MnSeTe (P21/c)

The starting structure is that of MnTe2 (Pa-3), with half of the Te replaced by Se in one ordered arrangement.

GPAW relaxed the cell in PBEsol, with GPAW's PBE PAW data sets, plane waves to 450 eV, Gaussian smearing of 0.1 eV. That geometry also served for LAK (VASP). A copy was also relaxed with the machine-learned potential PET-OMat-S.

Computing times, on virtual CPUs of a shared server
Method | k-points | One run
PBEsol (GPAW) | 5×5×5 | 2 min on 8 CPUs
LAK (VASP) | 5×5×5 | not given
PET-OMat-S | n/a | under 1 s on 1 CPU
One run is the wall time to compute the 12-atom cell from scratch, at fixed geometry with those k-points, plus any analysis of its bands, orbitals and charges, which differs between methods.

The density of states is a broadened average over interpolated bands, and can be 20% or more from the value at the Fermi level itself. The formation energy's elemental references include antiferromagnetic fcc Mn. Bulk MnSeTe was computed with one antiparallel order, which can lower its symmetry. At its relaxed geometry under PBEsol, the parallel order ends about 115 meV per magnetic atom higher, and no other order was tried.

The crystal is monoclinic, P21/c (No. 14), with a = 6.112 Å, b = 6.163 Å, c = 6.236 Å, β = 94.3°. Its sites are Mn 2a (0, 0, 0), 2d (1/2, 0, 1/2); Se 4e (0.857, 0.369, 0.127); Te 4e (0.375, 0.364, 0.353).

Property | Method and value
Formation energy (eV/atom) | PBEsol gives −0.212, PET-OMat-S gives −0.221
Spin moment per atom (μB) | PBEsol gives 0.31, LAK gives 0.31
Volume per atom (Å³) | PBEsol gives 19.52, PET-OMat-S gives 19.03
Bulk modulus (GPa) | PET-OMat-S gives 96
Density of states within 0.4 eV of E_F (states/eV per atom) | PBEsol gives 0.68, LAK gives 0.47

It has no band gap in PBEsol, and the states at the Fermi level are mainly Mn d.

At 0 K, PET-OMat-S finds it unstable, with imaginary vibration at the zone centre (down to 213i cm⁻¹).